Relaxed structures: FeSi

In FeSi, one Fe atom in 16 was replaced by Ti, V or W. All runs used one cell of 32 atoms, in which the atoms and the lattice relaxed.

FeSi (P213), relaxed in LC-ωPBE:
{"group": "P2_13", "cell": {"a": 4.332}, "sites": [["Fe", "4a", 0.136, 0.864, 0.364], ["Si", "4a", 0.1588, 0.6588, 0.8412]]}

Ti substituting for Fe in FeSi (P213), 1 in 16, spin-polarized, relaxed in PBEsol:
{"group": "R3", "cell": {"a": 12.504, "c": 7.732}, "sites": [["Fe", "9b", 0.0014, 0.4974, 0.1142], ["Fe", "9b", 0.008, 0.1313, 0.6275], ["Fe", "9b", 0.0112, 0.6315, 0.6317], ["Fe", "9b", 0.0369, 0.2046, 0.9647], ["Fe", "9b", 0.179, 0.4654, 0.964], ["Si", "3a", 0, 0, 0.4157], ["Si", "9b", 0.0511, 0.3526, 0.1967], ["Si", "9b", 0.057, 0.8494, 0.208], ["Si", "9b", 0.1432, 0.1208, 0.8479], ["Si", "9b", 0.1435, 0.6956, 0.1955], ["Si", "9b", 0.1675, 0.3358, 0.7447], ["Ti", "3a", 0, 0, 0.0996]]}

Ti substituting for Fe in FeSi (P213), 1 in 16, spin-polarized, relaxed in r2SCAN (doubtful):
{"group": "R3", "cell": {"a": 12.564, "c": 7.773}, "sites": [["Fe", "9b", 0.0054, 0.4984, 0.1162], ["Fe", "9b", 0.0096, 0.6321, 0.634], ["Fe", "9b", 0.013, 0.1351, 0.6286], ["Fe", "9b", 0.0376, 0.2044, 0.9636], ["Fe", "9b", 0.1804, 0.4656, 0.9634], ["Si", "3a", 0, 0, 0.4123], ["Si", "9b", 0.0487, 0.3477, 0.1925], ["Si", "9b", 0.0572, 0.8499, 0.2078], ["Si", "9b", 0.1469, 0.7021, 0.1966], ["Si", "9b", 0.1476, 0.1253, 0.8493], ["Si", "9b", 0.1665, 0.8277, 0.7455], ["Ti", "3a", 0, 0, 0.0955]]}

V substituting for Fe in FeSi (P213), 1 in 16, spin-polarized, relaxed in PBEsol:
{"group": "R3", "cell": {"a": 12.482, "c": 7.695}, "sites": [["Fe", "9b", 0.0003, 0.4973, 0.1134], ["Fe", "9b", 0.0083, 0.1306, 0.6274], ["Fe", "9b", 0.011, 0.6313, 0.6311], ["Fe", "9b", 0.0366, 0.2062, 0.9656], ["Fe", "9b", 0.1781, 0.4653, 0.9616], ["Si", "3a", 0, 0, 0.4131], ["Si", "9b", 0.0521, 0.3535, 0.1962], ["Si", "9b", 0.0553, 0.8497, 0.205], ["Si", "9b", 0.1392, 0.117, 0.853], ["Si", "9b", 0.1436, 0.6957, 0.1959], ["Si", "9b", 0.1666, 0.3339, 0.7437], ["V", "3a", 0, 0, 0.1076]]}

V substituting for Fe in FeSi (P213), 1 in 16, spin-polarized, relaxed in r2SCAN (doubtful):
{"group": "R3", "cell": {"a": 12.598, "c": 7.736}, "sites": [["Fe", "9b", 0.0019, 0.4985, 0.1113], ["Fe", "9b", 0.0088, 0.6295, 0.6296], ["Fe", "9b", 0.0108, 0.1331, 0.6284], ["Fe", "9b", 0.0415, 0.2119, 0.9612], ["Fe", "9b", 0.1795, 0.4615, 0.9652], ["Si", "3a", 0, 0, 0.4113], ["Si", "9b", 0.0487, 0.3497, 0.1967], ["Si", "9b", 0.0566, 0.8542, 0.2066], ["Si", "9b", 0.1406, 0.1177, 0.8581], ["Si", "9b", 0.146, 0.6978, 0.2013], ["Si", "9b", 0.1693, 0.3391, 0.7357], ["V", "3a", 0, 0, 0.1065]]}

W substituting for Fe in FeSi (P213), 1 in 16, spin-polarized, relaxed in PBEsol:
{"group": "R3", "cell": {"a": 12.532, "c": 7.725}, "sites": [["Fe", "9b", 0.0003, 0.497, 0.113], ["Fe", "9b", 0.0085, 0.1316, 0.6283], ["Fe", "9b", 0.0119, 0.6318, 0.6312], ["Fe", "9b", 0.0367, 0.2071, 0.9649], ["Fe", "9b", 0.1771, 0.4646, 0.9615], ["Si", "3a", 0, 0, 0.4209], ["Si", "9b", 0.0518, 0.3539, 0.1966], ["Si", "9b", 0.0581, 0.8471, 0.2053], ["Si", "9b", 0.1403, 0.1183, 0.8504], ["Si", "9b", 0.1439, 0.695, 0.1948], ["Si", "9b", 0.1667, 0.334, 0.7432], ["W", "3a", 0, 0, 0.1116]]}
